Computed properties of Mg4Ti2SiGeO12 (R3)

Mg4Ti2SiGeO12 was modelled from Mg2SnGeO6 (R3; itself made from MgGeO3 by substitution) by replacing Sn by Ti, then replacing 50% of the Ge by Si in an ordered pattern. Its cell repeats the parent's along one axis only, so it is a superlattice, whose gap and energy can be far from those of a well-mixed alloy.

Method
We optimised the atoms and lattice with plane-wave PBE in our DFT code, keeping the symmetry. We then ran the hybrid HSE06 (VASP) on the result.

Computing times, on virtual CPUs of a shared Intel Xeon (Granite Rapids) server
Method | k-points | One run
PBE (our DFT code) | 4×4×4 | 70 s on 1 CPU
r2SCAN (our DFT code) | 4×4×4 | 54 s on 1 CPU
HSE06 (VASP) | 2×2×2 | not given
One run is the wall time to compute the 20-atom cell from scratch, at fixed geometry with those k-points, plus any analysis of its bands, orbitals and charges, which differs between methods.

Structure
The crystal is trigonal (R3). Its primitive cell in extended XYZ format, in Å:
20
Lattice="2.5056 4.3399 0 5.0113 0 0 -2.5056 1.4466 -9.2284" pbc="T T T"
O 1.533 3.019 -1.19
O -0.929 1.652 -5.854
O 4.353 1.503 -1.19
O 4.401 4.318 -5.854
O 4.136 4.159 -1.19
O 1.539 2.71 -5.854
O 6.016 4.277 -3.391
O 3.557 2.846 -7.938
O 3.31 3.072 -3.391
O 0.768 1.657 -7.938
O 0.696 1.331 -3.391
O 0.686 4.176 -7.938
Mg 2.506 1.447 -0.34
Mg 2.506 4.34 -5.026
Mg 2.506 1.447 -4.334
Mg 2.506 4.34 -8.902
Si 0 2.893 -6.719
Ge 2.506 4.34 -2.068
Ti 2.506 1.447 -7.183
Ti 5.011 2.893 -2.592

Properties
Property | Method and value
Band gap (eV) | PBE gives 3.28, HSE06 gives 4.93
Formation energy (eV/atom) | PBE gives −2.642
Volume per atom (Å³) | PBE gives 10.04
Bulk modulus (GPa) | PBE gives 168

In PBE the gap is nearly direct in this ordered cell; the valence edge is mainly O p; the conduction edge is mainly Ti d.

Stability
At 0 K, PBE finds no imaginary vibration at the zone centre.